Computed properties of Sn2Zn2Se3Te (P4/mmm)

Sn2Zn2Se3Te was built from Sn2Ge2Se3Te (P4/mmm; itself made from GeSe by substitution) by replacing Ge by Zn.

r2SCAN: meta-GGA DFT (VASP), gave the structure
PBEsol: plane-wave DFT (VASP), relaxed for itself
PET-OMAD-S: machine-learned potential, relaxed for itself

Computing times, on virtual CPUs of a shared AMD EPYC server
Method | k-points | One run
r2SCAN (VASP) | 7×7×7 | not given
r2SCAN (GPAW) | 7×7×7 | 2 min on 8 CPUs
PBEsol (VASP) | 7×7×7 | not given
PET-OMAD-S | n/a | under 1 s on 1 CPU
One run is the wall time to compute the 8-atom cell from scratch, at fixed geometry with those k-points, plus any analysis of its bands, orbitals and charges, which differs between methods.

A machine-learned potential finds that this structure, once disturbed, distorts and gains at least 88 meV per atom. The density of states is a broadened average over interpolated bands, and can be 20% or more from the value at the Fermi level itself.

The crystal is tetragonal (P4/mmm). Its primitive cell in extended XYZ format, in Å:
8
Lattice="5.7342 0 0 0 5.7342 0 0 0 5.8945" pbc="T T T"
Zn 2.867 0 2.947
Zn 0 2.867 2.947
Se 0 2.867 0
Se 2.867 0 0
Se 0 0 2.947
Sn 0 0 0
Sn 2.867 2.867 0
Te 2.867 2.867 2.947

Property | Method and value
Formation energy (eV/atom) | r2SCAN gives −0.330, PBEsol gives −0.304, PET-OMAD-S gives −0.314
Volume per atom (Å³) | r2SCAN gives 24.23, PBEsol gives 23.53, PET-OMAD-S gives 23.45
Bulk modulus (GPa) | PET-OMAD-S gives 60
Density of states at E_F (states/eV per atom) | r2SCAN gives 0.21, PBEsol gives 0.23
Shear modulus (GPa) | PET-OMAD-S gives 26
Debye temperature from elasticity (K) | PET-OMAD-S gives 232
Highest phonon at Γ (cm⁻¹) | PET-OMAD-S gives 166

It has no band gap in r2SCAN.

At 0 K, local-orbital LDA in the program CP2K finds it unstable, with imaginary vibration at the zone centre (down to 74i cm⁻¹).